Relaxed structures: ZrTaC2

Biaxial strain was applied to ZrTaC2 in the (001) plane. Positive strain is tensile. The atoms and the rest of the lattice relaxed, so that the only stress is the imposed one.

ZrTaC2 (P4/mmm), -1.6% biaxial strain in the (001) plane, relaxed in PBE (Quantum ESPRESSO):
{"group": "P4/mmm", "cell": {"a": 3.193, "c": 4.592}, "sites": [["C", "1b", 0, 0, 0.5], ["C", "1c", 0.5, 0.5, 0], ["Ta", "1a", 0, 0, 0], ["Zr", "1d", 0.5, 0.5, 0.5]]}

ZrTaC2 (P4/mmm), -0.8% biaxial strain in the (001) plane, relaxed in PBE (Quantum ESPRESSO):
{"group": "P4/mmm", "cell": {"a": 3.219, "c": 4.577}, "sites": [["C", "1b", 0, 0, 0.5], ["C", "1c", 0.5, 0.5, 0], ["Ta", "1a", 0, 0, 0], ["Zr", "1d", 0.5, 0.5, 0.5]]}

ZrTaC2 (P4/mmm), +0.8% biaxial strain in the (001) plane, relaxed in PBE (Quantum ESPRESSO):
{"group": "P4/mmm", "cell": {"a": 3.271, "c": 4.549}, "sites": [["C", "1b", 0, 0, 0.5], ["C", "1c", 0.5, 0.5, 0], ["Ta", "1a", 0, 0, 0], ["Zr", "1d", 0.5, 0.5, 0.5]]}

ZrTaC2 (P4/mmm), +1.6% biaxial strain in the (001) plane, relaxed in PBE (Quantum ESPRESSO):
{"group": "P4/mmm", "cell": {"a": 3.297, "c": 4.536}, "sites": [["C", "1b", 0, 0, 0.5], ["C", "1c", 0.5, 0.5, 0], ["Ta", "1a", 0, 0, 0], ["Zr", "1d", 0.5, 0.5, 0.5]]}

ZrTaC2 (P4/mmm), +1.6% biaxial strain in the (001) plane, other dimensions held, relaxed in PBE (Quantum ESPRESSO):
{"group": "P4/mmm", "cell": {"a": 3.297, "c": 4.563}, "sites": [["C", "1b", 0, 0, 0.5], ["C", "1c", 0.5, 0.5, 0], ["Ta", "1a", 0, 0, 0], ["Zr", "1d", 0.5, 0.5, 0.5]]}
